Relaxed structures: SnGeSiN4

Biaxial strain was applied to SnGeSiN4 in the (100) plane. Positive strain is tensile. Indices refer to the conventional cell of the ordered crystal (Pm). The atoms and the rest of the lattice relaxed, so that the only stress is the imposed one.

SnGeSiN4 (Pm), relaxed in PBE (VASP):
{"group": "Pm", "cell": {"a": 8.203, "b": 3.146, "c": 8.267, "beta": 119.16}, "sites": [["Ge", "1b", 0.7832, 0.5, 0.5978], ["Ge", "1b", 0.8424, 0.5, 0.2461], ["N", "1a", 0.3028, 0, 0.9916], ["N", "1a", 0.3076, 0, 0.6492], ["N", "1a", 0.7183, 0, 0.672], ["N", "1a", 0.9828, 0, 0.3001], ["N", "1b", 0.0415, 0.5, 0.692], ["N", "1b", 0.2931, 0.5, 0.3511], ["N", "1b", 0.6655, 0.5, 0.9988], ["N", "1b", 0.6825, 0.5, 0.3442], ["Si", "1a", 0.1654, 0, 0.7519], ["Si", "1a", 0.2269, 0, 0.4112], ["Sn", "1a", 0.588, 0, 0.8289], ["Sn", "1b", 0.3999, 0.5, 0.1653]]}

SnGeSiN4 (Pm), +1.5% biaxial strain in the (100) plane, relaxed in PBE (VASP):
{"group": "Pm", "cell": {"a": 8.15, "b": 3.194, "c": 8.288, "beta": 118.62}, "sites": [["Ge", "1b", 0.1879, 0.5, 0.4074], ["Ge", "1b", 0.594, 0.5, 0.7529], ["N", "1a", 0.0507, 0, 0.3346], ["N", "1a", 0.308, 0, 0.0081], ["N", "1a", 0.6589, 0, 0.3473], ["N", "1a", 0.6765, 0, 0.6953], ["N", "1b", 0.3374, 0.5, 0.6597], ["N", "1b", 0.3519, 0.5, 0.309], ["N", "1b", 0.6785, 0.5, 0.003], ["N", "1b", 0.9374, 0.5, 0.6457], ["Si", "1a", 0.4149, 0, 0.2481], ["Si", "1a", 0.8118, 0, 0.5838], ["Sn", "1a", 0.7661, 0, 0.1687], ["Sn", "1b", 0.2262, 0.5, 0.8364]]}

SnGeSiN4 (Pm), +3% biaxial strain in the (100) plane, relaxed in PBE (VASP):
{"group": "Pm", "cell": {"a": 8.096, "b": 3.241, "c": 8.237, "beta": 117.17}, "sites": [["Ge", "1b", 0.1899, 0.5, 0.4119], ["Ge", "1b", 0.592, 0.5, 0.7525], ["N", "1a", 0.0543, 0, 0.3395], ["N", "1a", 0.3042, 0, 0.0081], ["N", "1a", 0.6595, 0, 0.3443], ["N", "1a", 0.6714, 0, 0.6919], ["N", "1b", 0.3362, 0.5, 0.6629], ["N", "1b", 0.3543, 0.5, 0.3097], ["N", "1b", 0.6884, 0.5, 0.004], ["N", "1b", 0.9334, 0.5, 0.6429], ["Si", "1a", 0.416, 0, 0.2479], ["Si", "1a", 0.8087, 0, 0.5794], ["Sn", "1a", 0.7729, 0, 0.1663], ["Sn", "1b", 0.2188, 0.5, 0.8385]]}

SnGeSiN4 (Pm), +4.5% biaxial strain in the (100) plane, relaxed in PBE (VASP):
{"group": "Pm", "cell": {"a": 8.044, "b": 3.288, "c": 8.187, "beta": 115.7}, "sites": [["Ge", "1b", 0.1915, 0.5, 0.4157], ["Ge", "1b", 0.5906, 0.5, 0.7526], ["N", "1a", 0.0573, 0, 0.3432], ["N", "1a", 0.3002, 0, 0.0082], ["N", "1a", 0.6601, 0, 0.3419], ["N", "1a", 0.6675, 0, 0.69], ["N", "1b", 0.3351, 0.5, 0.6655], ["N", "1b", 0.3563, 0.5, 0.31], ["N", "1b", 0.6966, 0.5, 0.0046], ["N", "1b", 0.9302, 0.5, 0.6405], ["Si", "1a", 0.4168, 0, 0.2474], ["Si", "1a", 0.8062, 0, 0.5756], ["Sn", "1a", 0.7793, 0, 0.1641], ["Sn", "1b", 0.2122, 0.5, 0.8406]]}

SnGeSiN4 (Pm), +4.5% biaxial strain in the (100) plane, other dimensions held, relaxed in PBE (VASP):
{"group": "Pm", "cell": {"a": 8.293, "b": 3.288, "c": 8.439, "beta": 117.84}, "sites": [["Ge", "1b", 0.1938, 0.5, 0.4107], ["Ge", "1b", 0.5939, 0.5, 0.7579], ["N", "1a", 0.0572, 0, 0.3406], ["N", "1a", 0.306, 0, 0.004], ["N", "1a", 0.6571, 0, 0.345], ["N", "1a", 0.6708, 0, 0.6941], ["N", "1b", 0.3384, 0.5, 0.6624], ["N", "1b", 0.3508, 0.5, 0.3036], ["N", "1b", 0.6918, 0.5, 0.0088], ["N", "1b", 0.9295, 0.5, 0.6439], ["Si", "1a", 0.4141, 0, 0.2426], ["Si", "1a", 0.8037, 0, 0.5807], ["Sn", "1a", 0.7743, 0, 0.1717], ["Sn", "1b", 0.2186, 0.5, 0.834]]}
